Crystal record: BaCdSn (P63mc)

This crystal was modelled from SrHgSn (P63mc) by replacing Hg by Cd, then replacing Sr by Ba.

We optimised the atoms and lattice with plane-wave PBEsol in our DFT code, keeping the symmetry.

Computing times, on virtual CPUs of a shared AMD EPYC server
Method | k-points | One run
PBEsol (our DFT code) | 8×8×5 | 44 s on 1 CPU
One run is the wall time to compute the 6-atom cell from scratch, at fixed geometry with those k-points, plus any analysis of its bands, orbitals and charges, which differs between methods.

The density of states is a broadened average over interpolated bands, and can be 20% or more from the value at the Fermi level itself.

Property | PBEsol
Formation energy (eV/atom) | −0.587
Volume per atom (Å³) | 31.00
Bulk modulus (GPa) | 36
Density of states at E_F (states/eV per atom) | 0.07
Shear modulus (GPa) | 24
Debye temperature from elasticity (K) | 199
Highest phonon at Γ (cm⁻¹) | 137

It has no band gap in PBEsol. r2SCAN in our DFT code has no result, as it relaxes the crystal to another structure. rMS-RPBEl in the program VASP has no result, as it relaxes the crystal to another structure.

A sample of this composition has been made, with a cell that fits Imma (quoted by Merlo et al., 1991).

At 0 K, PBEsol finds no imaginary vibration at the zone centre.

Hexagonal, P63mc (No. 186), with a = 5.065 Å, c = 8.372 Å
Ba 2a (0, 0, 0.494)
Sn 2b (2/3, 1/3, 0.283)
Cd 2b (1/3, 2/3, 0.208)